Relaxed structures: BaSnS2

Films of BaSnS2 with (010) faces were cut to different thicknesses. Each has the bulk's composition, and bare surfaces. The in-plane lattice was held at the bulk's, and all atoms relaxed.

BaSnS2 (P21/c), relaxed in PBEsol (GPAW):
{"group": "P2_1/c", "cell": {"a": 6.063, "b": 12.067, "c": 6.213, "beta": 96.94}, "sites": [["Ba", "4e", 0.064, 0.6191, 0.2615], ["S", "4e", 0.1255, 0.6248, 0.7681], ["S", "4e", 0.4237, 0.159, 0.1095], ["Sn", "4e", 0.4544, 0.131, 0.6963]]}

The (010) surface of BaSnS2 (P21/c), 6.0 Å film, relaxed in r2SCAN (VASP):
8
Lattice="6.3019 0.0245 0 -0.7189 6.0999 0 0 0 16.1578" pbc="T T F"
Ba 0.801 5.732 6.54
S 3.971 5.311 6.593
Sn 4.081 2.789 6.712
S 0.409 2.611 6.897
S 3.56 2.623 9.26
Sn 0.93 2.777 9.446
S 0.82 5.299 9.564
Ba 3.952 5.744 9.618

The (010) surface of BaSnS2 (P21/c), 6.0 Å film, relaxed in PBEsol (GPAW):
8
Lattice="6.2128 0 0 -0.7322 6.0189 0 0 0 16.1578" pbc="T T F"
Ba 0.772 5.651 6.544
S 3.889 5.242 6.616
Sn 3.988 2.716 6.76
S 0.418 2.573 6.854
S 3.525 2.573 9.304
Sn 0.882 2.716 9.398
S 0.782 5.242 9.541
Ba 3.879 5.651 9.614

The (010) surface of BaSnS2 (P21/c), 12.1 Å film, relaxed in r2SCAN (VASP):
16
Lattice="6.3019 0.0245 0 -0.7189 6.0999 0 0 0 22.191" pbc="T T F"
S 3.973 5.308 6.504
Ba 0.804 5.763 6.484
Sn 4.072 2.8 6.651
S 0.391 2.629 6.935
S 3.53 2.617 9.195
Sn 0.939 2.809 9.471
S 0.83 5.349 9.528
Ba 3.973 5.732 9.623
Ba 1.61 0.393 12.568
S 4.753 0.775 12.663
Sn 4.644 3.316 12.72
S 2.053 3.507 12.996
S 5.192 3.495 15.256
Sn 1.511 3.325 15.54
Ba 4.779 0.361 15.707
S 1.61 0.816 15.687

The (010) surface of BaSnS2 (P21/c), 12.1 Å film, relaxed in PBEsol (GPAW):
16
Lattice="6.2128 0 0 -0.7322 6.0189 0 0 0 22.191" pbc="T T F"
S 3.814 5.121 6.549
Ba 0.695 5.57 6.536
Sn 3.906 2.624 6.839
S 0.317 2.475 7.078
S 3.446 2.58 9.395
S 0.758 5.301 9.549
Sn 0.839 2.76 9.62
Ba 3.868 5.658 9.633
Ba 1.613 0.361 12.558
S 4.723 0.718 12.642
Sn 4.641 3.259 12.571
S 2.034 3.439 12.796
S 5.164 3.544 15.113
Sn 1.575 3.395 15.352
S 1.666 0.898 15.642
Ba 4.785 0.449 15.655

The (010) surface of BaSnS2 (P21/c), 18.1 Å film, relaxed in r2SCAN (VASP):
24
Lattice="6.3019 0.0245 0 -0.7189 6.0999 0 0 0 28.2243" pbc="T T F"
S 3.985 5.315 6.428
Ba 0.815 5.766 6.42
Sn 4.082 2.807 6.57
S 0.401 2.632 6.866
S 3.54 2.623 9.112
Sn 0.953 2.804 9.399
S 0.842 5.346 9.47
Ba 3.983 5.741 9.553
Ba 1.59 0.355 12.512
S 4.732 0.771 12.579
Sn 4.626 3.302 12.665
S 2.044 3.478 13.027
S 5.195 3.491 15.197
S 1.581 0.759 15.645
Sn 1.475 3.29 15.559
Ba 4.741 0.368 15.713
Ba 0.832 5.728 18.671
Sn 4.104 2.816 18.825
S 3.993 5.358 18.755
S 0.389 2.611 19.112
S 3.552 2.644 21.358
Sn 0.931 2.795 21.654
S 0.834 5.303 21.796
Ba 3.966 5.778 21.805

The (010) surface of BaSnS2 (P21/c), 18.1 Å film, relaxed in PBEsol (GPAW):
24
Lattice="6.2128 0 0 -0.7322 6.0189 0 0 0 28.2243" pbc="T T F"
S 3.85 5.14 6.523
Ba 0.731 5.583 6.53
Sn 3.933 2.65 6.852
S 0.347 2.487 7.1
S 3.488 2.642 9.407
S 0.805 5.338 9.542
Sn 0.885 2.799 9.631
Ba 3.916 5.723 9.613
Ba 1.625 0.386 12.541
S 4.73 0.752 12.601
Sn 4.635 3.288 12.663
S 2.047 3.469 13.006
S 5.154 3.469 15.219
S 1.623 0.752 15.623
Sn 1.528 3.288 15.561
Ba 4.731 0.386 15.684
Sn 3.991 2.799 18.594
Ba 0.809 5.723 18.612
S 3.912 5.338 18.682
S 0.381 2.642 18.817
S 3.453 2.487 21.125
Sn 0.826 2.65 21.373
S 0.744 5.14 21.701
Ba 3.837 5.583 21.694
